Relaxed structures: Zr2CrSi6

Biaxial strain was applied to Zr2CrSi6 in the (100) plane. Positive strain is tensile. Indices refer to the conventional cell of the ordered crystal (C222). On the hexagonal axes of the simpler crystal in which Zr and Cr aren't told apart, (100) is of the type {11-20}. The atoms and the rest of the lattice relaxed, so that the only stress is the imposed one.

Zr2CrSi6 (C222), -1.2% biaxial strain in the (100) plane, relaxed in PBE (VASP):
{"group": "C222", "cell": {"a": 4.83, "b": 8.433, "c": 6.582}, "sites": [["Cr", "2b", 0, 0.5, 0], ["Si", "4g", 0, 0.1649, 0], ["Si", "8l", 0.2416, 0.0757, 0.6834], ["Zr", "4k", 0.25, 0.25, 0.3376]]}

Zr2CrSi6 (C222), -2.4% biaxial strain in the (100) plane, relaxed in PBE (VASP):
{"group": "C222", "cell": {"a": 4.86, "b": 8.33, "c": 6.502}, "sites": [["Cr", "2b", 0, 0.5, 0], ["Si", "4g", 0, 0.1669, 0], ["Si", "8l", 0.2417, 0.0764, 0.684], ["Zr", "4k", 0.25, 0.25, 0.3376]]}

Zr2CrSi6 (C222), -3.6% biaxial strain in the (100) plane, relaxed in PBE (VASP):
{"group": "C222", "cell": {"a": 4.889, "b": 8.228, "c": 6.422}, "sites": [["Cr", "2b", 0, 0.5, 0], ["Si", "4g", 0, 0.1689, 0], ["Si", "8l", 0.2417, 0.0771, 0.6848], ["Zr", "4k", 0.25, 0.25, 0.3375]]}

Zr2CrSi6 (C222), -3.6% biaxial strain in the (100) plane, other dimensions held, relaxed in PBE (VASP):
{"group": "C222", "cell": {"a": 4.799, "b": 8.228, "c": 6.422}, "sites": [["Cr", "2b", 0, 0.5, 0], ["Si", "4g", 0, 0.1663, 0], ["Si", "8l", 0.2423, 0.0763, 0.6835], ["Zr", "4k", 0.25, 0.25, 0.3375]]}
